Crystal record: Ru2ZnSi (P4/mmm)

The starting structure is that of MnGa (P4/mmm), with Ga replaced by equal parts of Zn and Si and Mn replaced by Ru in one ordered arrangement.

Method
PBEsol: plane-wave DFT (GPAW), gave the structure
PET-OMAD-S: machine-learned potential, relaxed for itself

Computing times, on virtual CPUs of a shared server
Method | k-points | One run
PBEsol (GPAW) | 13×13×6 | 2.3 min on 2 CPUs
PET-OMAD-S | n/a | under 1 s on 1 CPU
One run is the wall time to compute the 4-atom cell from scratch, at fixed geometry with those k-points, plus any analysis of its bands, orbitals and charges, which differs between methods.

The density of states is a broadened average over interpolated bands, and can be 20% or more from the value at the Fermi level itself. The Fermi velocity is from interpolated bands, which at times puts it 10 to 20% too low.

Properties
Formation energy (eV/atom): PBEsol gives −0.368, PET-OMAD-S gives −0.387
Volume per atom (Å³): PBEsol gives 12.77, PET-OMAD-S gives 12.69
Bulk modulus (GPa): PBEsol gives 232, PET-OMAD-S gives 212
Density of states at E_F (states/eV per atom): PBEsol gives 0.88
Shear modulus (GPa): PBEsol gives 110, PET-OMAD-S gives 95
Debye temperature from elasticity (K): PBEsol gives 481, PET-OMAD-S gives 448
Highest phonon at Γ (cm⁻¹): PBEsol gives 333, PET-OMAD-S gives 327
Mean Fermi velocity (10⁵ m/s): PBEsol gives 3.9

It has no band gap in PBEsol, and the states at the Fermi level are mainly Ru d.

Stability
At 0 K, PBEsol finds no imaginary vibration at the zone centre.

Structure
The crystal is tetragonal (P4/mmm). Its primitive cell in POSCAR format:
Ru2ZnSi
1.0
2.9139 0 0
0 2.9139 0
0 0 6.0163
Si Zn Ru
1 1 2
Direct
0 0 0
0 0 0.5
0.5 0.5 0.231
0.5 0.5 0.769